Relaxed structures: GaAl5As6

In GaAl5As6, one Al atom in 15 (site 4 of 5) was replaced by Zn or In. All runs used one cell of 36 atoms, in which the atoms and the lattice relaxed.

Zn substituting for Al (site 4 of 5) in GaAl5As6 (P3m1), 1 in 15, relaxed in PBE (GPAW):
{"group": "P31m", "cell": {"a": 7.036, "c": 19.84}, "sites": [["Al", "1a", 0, 0, 0.0007], ["Al", "2b", "1/3", "2/3", 0.0006], ["Al", "2b", "1/3", "2/3", 0.5013], ["Al", "3c", 0, 0.3312, 0.3343], ["Al", "3c", 0, 0.6654, 0.6652], ["Al", "3c", 0, 0.667, 0.1674], ["As", "1a", 0, 0, 0.3749], ["As", "1a", 0, 0, 0.8756], ["As", "2b", "1/3", "2/3", 0.3752], ["As", "2b", "1/3", "2/3", 0.8755], ["As", "3c", 0, 0.3324, 0.7073], ["As", "3c", 0, 0.3338, 0.2083], ["As", "3c", 0, 0.6667, 0.0417], ["As", "3c", 0, 0.6674, 0.541], ["Ga", "3c", 0, 0.3332, 0.8327], ["Zn", "1a", 0, 0, 0.5]]}

In substituting for Al (site 4 of 5) in GaAl5As6 (P3m1), 1 in 15, relaxed in PBE (GPAW):
{"group": "P31m", "cell": {"a": 7.06, "c": 19.959}, "sites": [["Al", "1a", 0, 0, 0.9994], ["Al", "2b", "1/3", "2/3", 0.5002], ["Al", "2b", "1/3", "2/3", 0.9995], ["Al", "3c", 0, 0.3328, 0.8341], ["Al", "3c", 0, 0.336, 0.3316], ["Al", "3c", 0, 0.6639, 0.6686], ["As", "1a", 0, 0, 0.1234], ["As", "1a", 0, 0, 0.6325], ["As", "2b", "1/3", "2/3", 0.1239], ["As", "2b", "1/3", "2/3", 0.6254], ["As", "3c", 0, 0.3332, 0.9586], ["As", "3c", 0, 0.3509, 0.4558], ["As", "3c", 0, 0.6654, 0.7931], ["As", "3c", 0, 0.6685, 0.2911], ["Ga", "3c", 0, 0.6674, 0.1659], ["In", "1a", 0, 0, 0.5004]]}
